Relaxed structures: LiBa3N

In LiBa3N, every Li atom was replaced by Na, Ag or Sb. Each began in the structure of LiBa3N, and the atoms and the lattice relaxed within its symmetry.

LiBa3N (P63/mmc), relaxed in optB88-vdW (SIESTA):
{"group": "P6_3/mmc", "cell": {"a": 8.029, "c": 6.784}, "sites": [["Ba", "6h", 0.1515, 0.3029, 0.75], ["Li", "2c", "1/3", "2/3", 0.25], ["N", "2a", 0, 0, 0]]}

NaBa3N (P63/mmc), relaxed in optB88-vdW (SIESTA):
{"group": "P6_3/mmc", "cell": {"a": 8.208, "c": 6.843}, "sites": [["Ba", "6h", 0.1482, 0.2964, 0.75], ["N", "2a", 0, 0, 0], ["Na", "2c", "1/3", "2/3", 0.25]]}

AgBa3N (P63/mmc), unstable to distortion according to a learned potential, relaxed in r2SCAN (VASP):
{"group": "P6_3/mmc", "cell": {"a": 7.762, "c": 6.637}, "sites": [["Ag", "2c", "1/3", "2/3", 0.25], ["Ba", "6h", 0.1556, 0.3112, 0.75], ["N", "2a", 0, 0, 0]]}

AgBa3N (P63/mmc), unstable to distortion according to a learned potential, relaxed in optB88-vdW (SIESTA):
{"group": "P6_3/mmc", "cell": {"a": 7.621, "c": 6.58}, "sites": [["Ag", "2c", "1/3", "2/3", 0.25], ["Ba", "6h", 0.1596, 0.3192, 0.75], ["N", "2a", 0, 0, 0]]}

SbBa3N (P63/mmc), relaxed in r2SCAN (VASP):
{"group": "P6_3/mmc", "cell": {"a": 7.588, "c": 6.673}, "sites": [["Ba", "6h", 0.1594, 0.3187, 0.75], ["N", "2a", 0, 0, 0], ["Sb", "2c", "1/3", "2/3", 0.25]]}

SbBa3N (P63/mmc), relaxed in optB88-vdW (SIESTA):
{"group": "P6_3/mmc", "cell": {"a": 7.576, "c": 6.691}, "sites": [["Ba", "6h", 0.1609, 0.3217, 0.75], ["N", "2a", 0, 0, 0], ["Sb", "2c", "1/3", "2/3", 0.25]]}

SbBa3N (P63/mmc), held on the lattice of LiBa3N, relaxed in r2SCAN (VASP):
{"group": "P6_3/mmc", "cell": {"a": 8.272, "c": 6.872}, "sites": [["Ba", "6h", 0.1498, 0.2997, 0.75], ["N", "2a", 0, 0, 0], ["Sb", "2c", "1/3", "2/3", 0.25]]}

SbBa3N (P63/mmc), held on the lattice of LiBa3N, relaxed in PBEsol (VASP):
{"group": "P6_3/mmc", "cell": {"a": 8.106, "c": 6.738}, "sites": [["Ba", "6h", 0.1513, 0.3026, 0.75], ["N", "2a", 0, 0, 0], ["Sb", "2c", "1/3", "2/3", 0.25]]}

SbBa3N (P63/mmc), held on the lattice of LiBa3N, relaxed in optB88-vdW (SIESTA):
{"group": "P6_3/mmc", "cell": {"a": 8.029, "c": 6.784}, "sites": [["Ba", "6h", 0.1548, 0.3096, 0.75], ["N", "2a", 0, 0, 0], ["Sb", "2c", "1/3", "2/3", 0.25]]}
